Relaxed structures: Ca6Si2O

In Ca6Si2O, one Ca atom in 24 (site 1 of 3) was replaced by Mg or Cd. All runs used one cell of 36 atoms, in which the atoms and the lattice relaxed.

Ca6Si2O (P21/c), relaxed in HSE06:
{"group": "P2_1/c", "cell": {"a": 6.781, "b": 6.912, "c": 11.768, "beta": 125.13}, "sites": [["Ca", "4e", 0.1759, 0.0139, 0.2444], ["Ca", "4e", 0.2368, 0.7146, 0.0357], ["Ca", "4e", 0.322, 0.2018, 0.0369], ["O", "2a", 0, 0, 0], ["Si", "4e", 0.2604, 0.043, 0.7503]]}

Ca6Si2O (P21/c), relaxed in PBEsol:
{"group": "P2_1/c", "cell": {"a": 6.706, "b": 6.805, "c": 11.643, "beta": 125.09}, "sites": [["Ca", "4e", 0.1776, 0.0118, 0.2448], ["Ca", "4e", 0.2394, 0.7172, 0.0347], ["Ca", "4e", 0.3185, 0.2057, 0.0359], ["O", "2a", 0, 0, 0], ["Si", "4e", 0.26, 0.039, 0.7503]]}

Ca6Si2O (P21/c), relaxed in r2SCAN+D3(BJ):
{"group": "P2_1/c", "cell": {"a": 6.733, "b": 6.787, "c": 11.672, "beta": 125.18}, "sites": [["Ca", "4e", 0.1818, 0.0102, 0.2452], ["Ca", "4e", 0.2406, 0.7191, 0.0328], ["Ca", "4e", 0.3143, 0.2086, 0.0337], ["O", "2a", 0, 0, 0], ["Si", "4e", 0.2575, 0.0331, 0.7502]]}

Ca6Si2O (P21/c), relaxed in PBE0:
{"group": "P2_1/c", "cell": {"a": 6.773, "b": 6.894, "c": 11.763, "beta": 125.11}, "sites": [["Ca", "4e", 0.1769, 0.0132, 0.2445], ["Ca", "4e", 0.2376, 0.7153, 0.0352], ["Ca", "4e", 0.3208, 0.2029, 0.0364], ["O", "2a", 0, 0, 0], ["Si", "4e", 0.2604, 0.0413, 0.7502]]}

Mg substituting for Ca (site 1 of 3) in Ca6Si2O (P21/c), 1 in 24, relaxed in HSE06:
36
Lattice="6.7474 6.8952 -0.0058 -6.8004 6.947 0.0191 -6.7747 0.035 9.5698" pbc="T T T"
Ca 1.369 1.968 0.268
Ca 1.318 8.897 0.349
Ca -4.865 5.512 0.352
Ca 1.885 5.552 0.383
Si 0.116 3.784 2.343
Ca -0.517 6.863 2.345
Ca -2.859 3.31 2.448
Ca -7.243 6.843 2.357
Si 3.319 7.175 2.407
Si -3.52 7.288 2.353
Si -0.022 10.653 2.392
Ca -3.005 10.322 2.462
Ca -4.722 5.435 4.44
Ca -5.381 9.005 4.438
Ca 1.976 5.413 4.455
Ca 1.444 9.046 4.497
O -3.373 3.488 4.716
O -3.416 10.372 4.785
Ca -8.26 4.917 5.126
Ca -2.052 8.41 5.086
Ca -1.518 4.818 5.238
Ca -8.916 8.481 5.293
Ca -3.85 10.456 7.125
Si -6.784 3.216 7.172
Si -10.094 6.535 7.216
Si -3.328 6.591 7.174
Ca -6.317 7.029 7.225
Ca 0.484 7.023 7.21
Si -6.784 10.095 7.192
Mg -4.102 3.854 7.354
Ca -8.766 8.388 9.124
Ca -8.152 4.991 9.239
Ca -1.943 8.295 9.221
Ca -8.196 11.887 9.167
O -6.804 6.971 9.568
O -6.821 13.861 9.554

Mg substituting for Ca (site 1 of 3) in Ca6Si2O (P21/c), 1 in 24, relaxed in PBEsol:
36
Lattice="6.6913 6.7738 -0.0051 -6.7296 6.8107 -0.0048 -6.694 0.0116 9.4247" pbc="T T T"
Ca 1.416 1.901 0.214
Ca -4.852 5.361 0.318
Ca 1.854 5.379 0.301
Ca 1.365 8.691 0.32
Si 0.087 3.641 2.296
Ca -0.464 6.73 2.304
Ca -7.161 6.755 2.305
Si -3.449 7.093 2.301
Ca -2.876 3.271 2.433
Si 3.287 7.004 2.354
Ca -2.961 10.132 2.395
Si 0.002 10.423 2.355
Ca -4.715 5.327 4.378
Ca 1.948 5.284 4.4
Ca -5.291 8.799 4.368
Ca 1.442 8.827 4.452
O -3.366 10.175 4.688
O -3.368 3.418 4.768
Ca -8.19 4.839 5.02
Ca -1.988 8.264 4.982
Ca -1.495 4.767 5.142
Ca -8.777 8.316 5.191
Ca -3.773 10.223 7.009
Si -6.7 3.191 7.063
Mg -3.947 3.686 7.092
Si -10.007 6.436 7.1
Si -3.285 6.53 7.064
Ca -6.249 6.851 7.095
Ca 0.47 6.864 7.092
Si -6.689 9.937 7.066
Ca -8.616 8.247 8.985
Ca -8.132 11.681 9.022
Ca -8.107 4.905 9.117
Ca -1.865 8.19 9.098
O -6.717 6.81 9.407
O 0.002 6.774 9.395

Mg substituting for Ca (site 1 of 3) in Ca6Si2O (P21/c), 1 in 24, relaxed in r2SCAN:
36
Lattice="6.7467 6.8531 -0.0047 -6.7926 6.8978 -0.0082 -6.7505 0.0134 9.5057" pbc="T T T"
Ca 1.415 1.94 0.223
Ca -4.886 5.446 0.324
Ca 1.881 5.459 0.31
Ca 1.357 8.808 0.332
Si 0.083 3.701 2.32
Ca -7.236 6.829 2.317
Ca -0.476 6.796 2.319
Si -3.479 7.196 2.318
Si 3.31 7.11 2.377
Ca -2.977 10.243 2.42
Si 0.004 10.571 2.373
Ca -2.898 3.301 2.459
Ca -4.747 5.408 4.4
Ca 1.981 5.355 4.431
Ca -5.352 8.926 4.395
Ca 1.438 8.951 4.481
O -3.398 10.297 4.728
O -3.409 3.465 4.836
Ca -2.024 8.352 5.031
Ca -8.251 4.884 5.07
Ca -1.5 4.807 5.196
Ca -8.877 8.414 5.246
Si -6.752 3.215 7.12
Mg -4.016 3.768 7.118
Si -3.314 6.582 7.123
Si -6.75 10.04 7.121
Ca -3.818 10.359 7.065
Si -10.087 6.497 7.157
Ca -6.298 6.951 7.158
Ca 0.489 6.957 7.157
Ca -8.706 8.333 9.055
Ca -8.194 11.811 9.082
Ca -8.163 4.956 9.186
Ca -1.893 8.27 9.171
O -6.773 6.893 9.486
O 0.002 6.857 9.472

Mg substituting for Ca (site 1 of 3) in Ca6Si2O (P21/c), 1 in 24, relaxed in r2SCAN+D3(BJ):
36
Lattice="6.7177 6.7559 -0.0062 -6.7538 6.7903 -0.0097 -6.7167 0.0061 9.4283" pbc="T T T"
Ca 1.456 1.878 0.185
Ca -4.891 5.316 0.299
Ca 1.846 5.329 0.276
Ca 1.401 8.647 0.301
Si 0.061 3.583 2.297
Ca -0.437 6.72 2.305
Ca -7.168 6.756 2.303
Si -3.435 7.023 2.299
Ca -2.92 3.273 2.44
Si 3.313 6.951 2.352
Ca -2.98 10.101 2.386
Si 0.001 10.355 2.355
Ca -4.763 5.302 4.385
Ca 1.941 5.251 4.413
Ca -5.294 8.753 4.383
Ca 1.459 8.771 4.478
O -3.374 10.142 4.685
O -3.395 3.41 4.828
Ca -8.231 4.842 4.998
Ca -1.972 8.249 4.966
Ca -1.507 4.776 5.121
Ca -8.78 8.302 5.182
Mg -3.948 3.681 7.042
Ca -3.762 10.183 7.011
Si -6.702 3.222 7.065
Si -10.057 6.449 7.096
Si -3.308 6.545 7.064
Ca -6.287 6.809 7.092
Ca 0.453 6.821 7.091
Si -6.695 9.947 7.062
Ca -8.623 8.245 8.994
Ca -8.188 11.66 9.033
Ca -8.166 4.906 9.141
Ca -1.848 8.194 9.122
O -6.736 6.785 9.406
O 0.005 6.752 9.396

Mg substituting for Ca (site 1 of 3) in Ca6Si2O (P21/c), 1 in 24, relaxed in PBE0:
36
Lattice="6.7419 6.8739 -0.0065 -6.7931 6.9238 0.015 -6.7658 0.0307 9.5573" pbc="T T T"
Ca 1.383 1.955 0.253
Ca -4.867 5.483 0.343
Ca 1.331 8.86 0.343
Ca 1.88 5.518 0.365
Si 0.108 3.75 2.337
Ca -0.502 6.84 2.34
Si -3.51 7.246 2.348
Ca -7.23 6.832 2.351
Si 3.312 7.141 2.4
Si -0.016 10.608 2.39
Ca -2.872 3.307 2.451
Ca -3.002 10.288 2.452
Ca -4.732 5.416 4.437
Ca -5.367 8.966 4.434
Ca 1.97 5.388 4.453
Ca 1.445 9.002 4.5
O -3.378 3.476 4.743
O -3.41 10.337 4.774
Ca -8.255 4.907 5.11
Ca -2.039 8.387 5.069
Ca -1.516 4.814 5.224
Ca -8.893 8.455 5.282
Ca -3.835 10.414 7.114
Si -6.774 3.216 7.16
Si -10.085 6.523 7.205
Si -3.322 6.587 7.163
Ca -6.315 6.998 7.212
Ca 0.476 6.988 7.199
Si -6.772 10.076 7.179
Mg -4.078 3.832 7.306
Ca -8.745 8.366 9.114
Ca -8.155 4.977 9.233
Ca -1.931 8.28 9.217
Ca -8.196 11.852 9.157
O -0.018 6.889 9.521
O -6.793 6.943 9.552

Cd substituting for Ca (site 1 of 3) in Ca6Si2O (P21/c), 1 in 24, relaxed in HSE06:
36
Lattice="6.7435 6.9251 -0.0104 -6.8028 6.9829 0.0643 -6.8096 0.0661 9.6181" pbc="T T T"
Ca 1.315 1.969 0.299
Ca -4.846 5.55 0.378
Ca 1.282 8.972 0.367
Ca 1.868 5.66 0.467
Si 0.161 3.862 2.347
Ca -2.794 3.303 2.42
Ca -7.233 6.822 2.409
Ca -0.575 6.933 2.369
Si 3.346 7.212 2.448
Si -3.575 7.37 2.384
Si -0.077 10.69 2.412
Ca -3.056 10.397 2.516
Ca -5.289 2.207 4.525
Ca -4.693 5.445 4.501
Ca 1.947 5.456 4.481
Ca -5.404 9.06 4.487
O -3.335 3.511 4.588
O -3.44 10.432 4.837
Ca -2.067 8.472 5.121
Ca -8.287 4.96 5.178
Ca -1.559 4.824 5.294
Ca -8.957 8.546 5.364
Si -6.85 3.209 7.216
Si -3.344 6.646 7.206
Ca 0.468 7.084 7.24
Ca -3.863 10.516 7.182
Si -10.107 6.554 7.273
Ca -6.332 7.103 7.283
Si -6.794 10.148 7.263
Cd -4.218 3.941 7.707
Ca -8.835 8.454 9.158
Ca -8.222 11.963 9.217
Ca -8.158 5.041 9.277
Ca -1.99 8.32 9.263
O -6.848 7.057 9.638
O -6.859 13.935 9.638

Cd substituting for Ca (site 1 of 3) in Ca6Si2O (P21/c), 1 in 24, relaxed in PBEsol:
36
Lattice="6.6756 6.8017 -0.0087 -6.7277 6.8521 0.0564 -6.7314 0.0578 9.5057" pbc="T T T"
Ca 1.344 1.918 0.257
Ca 1.3 8.783 0.35
Ca -4.818 5.414 0.352
Ca 1.842 5.517 0.427
Si 0.153 3.74 2.311
Ca -0.543 6.813 2.343
Ca -2.787 3.262 2.392
Ca -7.139 6.732 2.376
Si 3.308 7.044 2.426
Si -3.522 7.194 2.353
Si -0.067 10.469 2.39
Ca -3.028 10.217 2.471
Ca 1.899 5.327 4.447
Ca -5.323 8.86 4.449
Ca -5.217 2.133 4.498
O -3.303 3.446 4.546
Ca -4.673 5.327 4.464
O -3.397 10.241 4.77
Ca -2.01 8.334 5.041
Ca -8.221 4.902 5.088
Ca -1.559 4.77 5.238
Ca -8.838 8.409 5.312
Si -6.765 3.195 7.123
Si -3.309 6.58 7.123
Ca -3.787 10.286 7.098
Si -10.009 6.445 7.192
Ca -6.269 6.934 7.192
Ca 0.453 6.941 7.151
Si -6.696 9.995 7.179
Cd -4.115 3.831 7.575
Ca -8.713 8.323 9.052
Ca -8.152 11.756 9.117
Ca -8.092 4.961 9.184
Ca -1.935 8.202 9.171
O -6.774 6.92 9.522
O -6.776 13.675 9.521

Cd substituting for Ca (site 1 of 3) in Ca6Si2O (P21/c), 1 in 24, relaxed in r2SCAN:
36
Lattice="6.7369 6.8882 -0.0097 -6.7927 6.9424 0.0629 -6.7998 0.0637 9.5943" pbc="T T T"
Ca 1.333 1.948 0.281
Ca -4.851 5.501 0.366
Ca 1.295 8.911 0.363
Ca 1.858 5.612 0.452
Si 0.154 3.814 2.335
Ca -2.8 3.29 2.416
Ca -7.213 6.793 2.401
Ca -0.566 6.897 2.365
Si 3.346 7.152 2.441
Si -3.561 7.305 2.377
Si -0.076 10.614 2.408
Ca -3.055 10.34 2.506
Ca -5.275 2.182 4.528
Ca -4.701 5.405 4.503
Ca 1.931 5.412 4.475
Ca -5.386 8.994 4.484
O -3.334 3.491 4.588
O -3.434 10.375 4.821
Ca -2.048 8.434 5.101
Ca -8.291 4.95 5.15
Ca -1.567 4.813 5.286
Ca -8.935 8.508 5.356
Si -6.83 3.22 7.192
Si -3.343 6.641 7.188
Ca 0.467 7.045 7.219
Si -6.774 10.107 7.246
Ca -3.844 10.443 7.165
Si -10.101 6.526 7.258
Ca -6.326 7.047 7.263
Cd -4.189 3.908 7.692
Ca -8.809 8.419 9.135
Ca -1.971 8.292 9.249
Ca -8.22 11.906 9.195
Ca -8.161 5.021 9.26
O -6.842 7.016 9.612
O -6.845 13.856 9.611

Cd substituting for Ca (site 1 of 3) in Ca6Si2O (P21/c), 1 in 24, relaxed in r2SCAN+D3(BJ):
36
Lattice="6.708 6.7905 -0.0086 -6.7568 6.8373 0.0592 -6.7642 0.058 9.518" pbc="T T T"
Ca 1.37 1.897 0.242
Ca -4.848 5.38 0.335
Ca 1.327 8.758 0.339
Ca 1.832 5.489 0.428
Si 0.13 3.692 2.312
Ca -2.83 3.268 2.4
Ca -7.146 6.726 2.386
Ca -0.531 6.814 2.352
Si 3.344 6.998 2.42
Si -3.518 7.14 2.355
Si -0.074 10.414 2.395
Ca -3.05 10.196 2.472
Ca -5.227 2.1 4.528
Ca -4.718 5.304 4.488
Ca 1.891 5.304 4.459
Ca -5.329 8.822 4.471
O -3.326 3.436 4.578
O -3.41 10.22 4.775
Ca -1.995 8.333 5.035
Ca -8.273 4.913 5.075
Ca -1.574 4.783 5.226
Ca -8.844 8.4 5.302
Si -6.783 3.224 7.128
Si -3.335 6.609 7.133
Ca -3.787 10.262 7.111
Si -10.07 6.466 7.195
Ca -6.314 6.907 7.199
Ca 0.435 6.915 7.156
Si -6.716 10.013 7.188
Cd -4.127 3.841 7.597
Ca -8.735 8.322 9.072
Ca -8.202 11.749 9.148
Ca -8.156 4.962 9.211
Ca -1.933 8.211 9.21
O -6.807 6.906 9.533
O -6.804 13.65 9.534

Cd substituting for Ca (site 1 of 3) in Ca6Si2O (P21/c), 1 in 24, relaxed in PBE0:
36
Lattice="6.7357 6.906 -0.0107 -6.7967 6.9654 0.066 -6.804 0.0678 9.6147" pbc="T T T"
Ca 1.323 1.96 0.29
Ca -4.844 5.528 0.374
Ca 1.286 8.946 0.366
Ca 1.861 5.639 0.467
Si 0.157 3.838 2.343
Ca -2.801 3.299 2.422
Ca -7.22 6.812 2.41
Ca -0.572 6.918 2.37
Si 3.34 7.183 2.449
Si -3.572 7.34 2.383
Si -0.077 10.652 2.414
Ca -3.058 10.373 2.514
Ca -5.28 2.191 4.531
Ca -4.7 5.428 4.504
Ca 1.936 5.435 4.483
Ca -5.395 9.029 4.491
O -3.336 3.502 4.595
O -3.438 10.405 4.835
Ca -2.057 8.456 5.114
Ca -8.285 4.958 5.171
Ca -1.562 4.821 5.289
Ca -8.939 8.529 5.361
Si -6.845 3.21 7.211
Si -3.342 6.642 7.203
Ca 0.46 7.058 7.236
Ca -3.854 10.484 7.181
Si -10.097 6.546 7.271
Ca -6.333 7.083 7.281
Si -6.787 10.136 7.262
Cd -4.217 3.942 7.698
Ca -8.825 8.44 9.158
Ca -8.223 11.937 9.221
Ca -8.159 5.031 9.278
Ca -1.986 8.307 9.268
O -6.844 7.041 9.635
O -6.856 13.899 9.635
